Relaxed structures: WMo3Te8

The amount of Sb in WMo3Te8 was varied, by putting it in place of one Te atom (site 1 of 8) in cells of 24 and 12 atoms. In each cell the atoms and the lattice relaxed.

Sb substituting for Te (site 1 of 8) in WMo3Te8 (Pm), 6.25% Sb, relaxed in PBE+D3(BJ) (GPAW):
24
Lattice="0 -6.9307 0 6.3355 -3.4654 0.324 0.1808 3.4654 13.1426" pbc="T T T"
Mo 1.11 -6.939 0.134
Mo 1.11 -3.457 0.134
Te 3.52 -6.948 1.526
Te 3.52 -3.448 1.526
Te 0.391 -5.198 2.061
Te 0.375 -1.733 2.059
Te 3.835 -5.198 4.709
Te 3.834 -1.733 4.714
Te 0.638 -3.464 5.209
Te 0.638 -0.001 5.209
W 4.415 -6.929 6.706
W 4.415 -3.467 6.706
Mo 2.124 -5.198 6.808
Mo 2.125 -1.733 6.817
Te 5.908 -5.198 8.294
Te 5.906 -1.733 8.29
Te 2.712 -3.481 8.808
Te 2.712 0.015 8.808
Te 6.103 -6.933 11.377
Te 6.103 -3.463 11.377
Sb 2.993 -5.198 11.879
Te 2.954 -1.733 11.863
Mo 5.391 -5.198 13.288
Mo 5.361 -1.733 13.298

Sb substituting for Te (site 1 of 8) in WMo3Te8 (Pm), 12.5% Sb, relaxed in PBE+D3(BJ) (GPAW):
12
Lattice="0 -3.461 0 -6.363 0 -0.3105 -0.1533 0 -13.0339" pbc="T T T"
Mo -5.41 0 -13.201
Te -2.974 0 -11.884
Te -6.12 -1.731 -11.277
Te -2.699 -1.731 -8.693
Te -5.904 0 -8.175
W -2.111 0 -6.697
Mo -4.404 -1.731 -6.586
Te -0.601 -1.731 -5.125
Te -3.804 0 -4.582
Te -0.414 0 -2.086
Sb -3.541 -1.731 -1.583
Mo -1.116 -1.731 -0.176
